Magnetic moments of MnSbO3 (C2/m)

The starting structure is that of BiFeO3 (C2/m), with Fe replaced by Mn, and Bi replaced by Sb.

VASP relaxed the atoms and the lattice in PBE+U, with PBE PAW potentials (O, Mn_pv, Sb), a 520 eV cutoff, Gaussian smearing of 0.05 eV, U = 3.9 eV on Mn d and 3×3×4 k-points along the computed cell's own vectors. r2SCAN was run once at that geometry, with no U, from the same starting spins. The spins are collinear and spin–orbit coupling is left out, so no moment has an orbital part. An atom's moment is the part within a sphere round it, so the atoms' moments needn't add up to the cell's. In a test, such moments on V to Ni lay typically 0.2 to 0.4 μB from measured ordered moments. In a test, a search of spin orders like the one below ended with antiparallel spins for three in four known antiferromagnets, and with parallel ones for seven in eight ferromagnets.

Computing times, on virtual CPUs of a shared Intel Xeon server
Method | k-points | Work | Runs | Total CPU time
PBE+U (VASP) | 3×3×4 | 1 cell of 30 atoms, relaxed | 8 | 5.3 h
r2SCAN (VASP) | 3×3×4 | 1 cell of 30 atoms, fixed geometry | 1 | 80 min
A total includes any relaxation, mostly from another method's geometry, and further runs for band edges, spin states, other properties or references, whose cells and meshes can differ.

A machine-learned potential finds that the relaxed structure, once disturbed, distorts and gains about 16 meV per atom or more. In a metal, r2SCAN tends to overstate moments. The PBE+U formation energy is against the pure elements, each relaxed by the same method but with no U on Mn. It includes the fitted corrections of Wang et al. (2021) that the Materials Project uses: −0.687 eV for each O and −1.668 eV for each Mn. In a test on known compounds, such values lay typically 0.05 eV per atom from measured enthalpies, and over 0.18 in one case of ten. It doesn't show whether the crystal is stable against other compounds.

The crystal is monoclinic, C2/m (No. 12), with a = 17.718 Å, b = 8.061 Å, c = 5.643 Å, β = 108.0°. These and the sites are of the conventional cell, and the computed one has 30 atoms.

Element | Site | Position | Spin moment in PBE+U (μB) | Spin moment in r2SCAN (μB)
O | 4i | 0.3825, 0, 0.1982 | −0.04 | 0.00
O | 4g | 0, 0.2819, 0 | −0.09 | 0.02
O | 8j | 0.1803, 0.2063, 0.1338 | −0.07 | −0.01
O | 8j | 0.1528, 0.2059, 0.5921 | −0.07 | −0.02
O | 4h | 0, 0.3282, 1/2 | −0.07 | −0.02
O | 4i | 0.0578, 0, 0.7296 | −0.03 | 0.01
O | 4i | 0.2716, 0, 0.4501 | −0.05 | −0.01
Mn | 4f | 1/4, 1/4, 1/2 | 3.96 | 3.76
Mn | 8j | 0.4174, 0.2471, 0.1562 | 4.11 | 3.90
Sb | 4i | 0.2419, 0, 0.0592 | 0.01 | 0.02
Sb | 4i | 0.5828, 0, 0.4104 | 0.02 | 0.02
Sb | 4i | 0.0882, 0, 0.4027 | 0.01 | 0.02

Net spin moment of the 30-atom cell: PBE+U gives 24.00 μB, r2SCAN gives 24.00 μB
Formation energy: PBE+U gives −1.765 eV/atom
Volume: PBE+U gives 12.78 Å³ per atom

In PBE+U the state given has parallel spins, and no gap or one of under 0.1 eV. Its spins started with sizes of 5 μB on Mn. The crystal was first relaxed from a start with parallel spins, and two other patterns of signs were then tried at that geometry. The first state is the one given. The nearest other had antiparallel spins that don't cancel, with a net moment of 16.00 μB for this cell, and lay 75 meV per atom of Mn above it. An order that wasn't tried may lie lower. The relaxation kept the symmetry of the atoms and their starting spins. Any distortions of under 0.02 Å were then averaged out.